Rb3SbTe4 (I-43m)

This crystal was modelled from Rb3TaSe4 (I-43m) by replacing Se by Te, then replacing Ta by Sb.

VASP relaxed the cell in HSE06, with PBE PAW potentials (Rb_sv, Sb_GW, Te_GW), a 450 eV cutoff, Gaussian smearing of 0.02 eV, 25% exact exchange screened at 0.2 1/Å, and energies, forces and stresses corrected to twice the k-points along each axis by r2SCAN's change. A copy was also relaxed with r2SCAN (VASP) and the machine-learned potential MACE-MPA-0.

Computing times, on virtual CPUs of a shared Intel Xeon server
Method | k-points | One run
HSE06 (VASP) | 2×2×2 | not given
r2SCAN (VASP) | 4×4×4 | not given
rSCAN (GPAW) | 4×4×4 | 3.1 min on 2 CPUs
DSH (VASP) | 2×2×2 | not given
MACE-MPA-0 | n/a | under 1 s on 1 CPU
One run is the wall time to compute the 8-atom cell from scratch, at fixed geometry with those k-points, plus any analysis of its bands, orbitals and charges, which differs between methods. One run of DSH (VASP) leaves out the run for its permittivity. Semilocal runs correct the energies, forces and stresses of HSE06 (VASP) for a coarse k-mesh, and a single run's time leaves them out.

Spin-orbit coupling is left out of the properties listed below, though the crystal holds Sb and Te. The HSE06 k-mesh is coarse, which can put its gap about 0.05 eV off.

The crystal is cubic, I-43m (No. 217), with a = 8.930 Å. Its sites are Te 8c (0.324, 0.324, 0.324); Rb 6b (0, 0, 1/2); Sb 2a (0, 0, 0). Rb has 4 Te at 3.65 Å; Sb has 4 Te at 2.73 Å.

Property | HSE06 | r2SCAN | MACE-MPA-0
Band gap (eV) | 1.52 | 0.87 | n/a
Formation energy (eV/atom) | −0.773 | −0.830 | −0.706
Volume per atom (Å³) | 44.50 | 43.45 | 45.34
Bulk modulus (GPa) | n/a | n/a | 10
Harmonic-mean electron mass (m_e) | n/a | 0.507 | n/a
Harmonic-mean hole mass (m_e) | n/a | 1.14 | n/a

In HSE06 the gap is direct; the valence edge is mainly Te p; the conduction edge is mainly Te p and Sb s. Local-orbital PBEsol in the program SIESTA disagrees on the band gap, giving 0.24 eV. The hybrid DSH in the program VASP disagrees on the band gap, giving 2.02 eV.

At 0 K, HSE06 finds almost no stiffness against one strain, though local-orbital PBEsol in the program SIESTA finds no imaginary vibration at the zone centre.